Crystal record: Mn3VAs3 (C2/m)

The starting structure is that of Mn4As3 (C2/m), with the Mn on one of its sites replaced by V.

VASP relaxed the atoms and the lattice in PBE, with PBE PAW potentials (V_pv, Mn_pv, As), a 520 eV cutoff, Gaussian smearing of 0.1 eV and 8×8×3 k-points along the computed cell's own vectors. The spins are collinear and spin–orbit coupling is left out, so no moment has an orbital part. An atom's moment is the part within a sphere round it, so the atoms' moments needn't add up to the cell's. In a test, such moments on V to Ni lay typically 0.2 to 0.4 μB from measured ordered moments. In a test, a search of spin orders like the one below ended with antiparallel spins for three in four known antiferromagnets, and with parallel ones for seven in eight ferromagnets.

Computing times, on virtual CPUs of a shared server
Method | k-points | Work | Runs | Total CPU time
PBE (VASP) | 8×8×3 | 1 cell of 14 atoms, relaxed | 10 | 58 h
A total includes any relaxation, mostly from another method's geometry, and further runs for band edges, spin states, other properties or references, whose cells and meshes can differ.

The PBE formation energy is against the pure elements, each relaxed by the same method, and has no fitted corrections. In a test on known compounds, such values lay typically 0.05 eV per atom from measured enthalpies, and over 0.18 in one case of ten. It doesn't show whether the crystal is stable against other compounds.

The crystal is monoclinic, C2/m (No. 12), with a = 13.543 Å, b = 3.444 Å, c = 9.216 Å, β = 102.9°. These and the sites are of the conventional cell, and the computed one has 14 atoms.

Element | Site | Position | Spin moment in PBE (μB)
V | 4i | 0.2199, 0, 0.1896 | −0.54
Mn | 4i | 0.3366, 0, 0.5602 | 2.91
Mn | 4i | 0.4313, 0, 0.2717 | 2.60
Mn | 2c | 0, 0, 1/2 | 2.62
Mn | 2a | 0, 0, 0 | 3.10
As | 4i | 0.0611, 0, 0.2706 | −0.09
As | 4i | 0.1759, 0, 0.6460 | −0.07
As | 4i | 0.3536, 0, 0.0091 | −0.06

Net spin moment of the 14-atom cell: PBE gives 15.24 μB
Formation energy: PBE gives −0.230 eV/atom
Volume: PBE gives 14.96 Å³ per atom

In PBE the state given has antiparallel spins that don't cancel, and no gap or one of under 0.1 eV. Its spins started with sizes of 2.5 μB on V and 4 μB on Mn. The crystal was first relaxed from a start with parallel spins, and two other patterns of signs were then tried at that geometry. The first state is the one given. The nearest other had antiparallel spins that cancel, and lay 8 meV per atom of Mn or V above it. So small a difference leaves the true order open. The relaxation kept the symmetry of the atoms and their starting spins. Any distortions of under 0.02 Å were then averaged out.